Computed properties of Y6ZnHg3In2 (I4mm)

Y6ZnHg3In2 was derived from Y3Zn2Ga (P4/mmm) by replacing Ga by In, then replacing 75% of the Zn by Hg in an ordered pattern.

Structure relaxed by r2SCAN in our DFT code. Relaxed separately: PBEsol (our DFT code) and the machine-learned potential PET-OMat-S.

Computing times, on virtual CPUs of a shared AMD EPYC server
Method | k-points | One run
r2SCAN (our DFT code) | 6×6×6 | 2.5 min on 1 CPU
r2SCAN (VASP) | 6×6×6 | not given
PBEsol (our DFT code) | 6×6×6 | 77 s on 1 CPU
r2SCAN+SOC (our DFT code) | 6×6×6 | 2.2 min on 4 CPUs
PET-OMat-S | n/a | under 1 s on 1 CPU
One run is the wall time to compute the 12-atom cell from scratch, at fixed geometry with those k-points, plus any analysis of its bands, orbitals and charges, which differs between methods.

The density of states is a broadened average over interpolated bands, and can be 20% or more from the value at the Fermi level itself.

data_Y6ZnHg3In2
_symmetry_space_group_name_H-M 'I4mm'
_symmetry_Int_Tables_number 107
_cell_length_a 5.172
_cell_length_b 5.172
_cell_length_c 22.791
_cell_angle_alpha 90
_cell_angle_beta 90
_cell_angle_gamma 90
loop_
_atom_site_label
_atom_site_fract_x
_atom_site_fract_y
_atom_site_fract_z
Hg1 0 0 0.0793
Hg2 0 0 0.5779
Zn1 0 0 0.4195
Hg3 0 0 0.9199
In1 0 0 0.2517
In2 0 0 0.7511
Y1 0 0.5 0.498
Y2 0 0.5 0.1634
Y3 0 0.5 0.339

Property | Method and value
Formation energy (eV/atom) | r2SCAN gives −0.577, PBEsol gives −0.550, PET-OMat-S gives −0.493
Volume per atom (Å³) | r2SCAN gives 25.40, PBEsol gives 24.53, PET-OMat-S gives 25.69
Bulk modulus (GPa) | PBEsol gives 70, PET-OMat-S gives 60
Density of states within 0.4 eV of E_F (states/eV per atom) | r2SCAN gives 0.70, PBEsol gives 0.81
Shear modulus (GPa) | PBEsol gives 26, PET-OMat-S gives 24
Debye temperature from elasticity (K) | PBEsol gives 205, PET-OMat-S gives 198

It has no band gap in r2SCAN, and the states at the Fermi level are mainly Y d.

At 0 K, r2SCAN finds no imaginary vibration at the zone centre. Its r2SCAN energy of mixing from Y3Zn2In and Y3Hg2In in the P4/mmm structure is +5 meV/atom.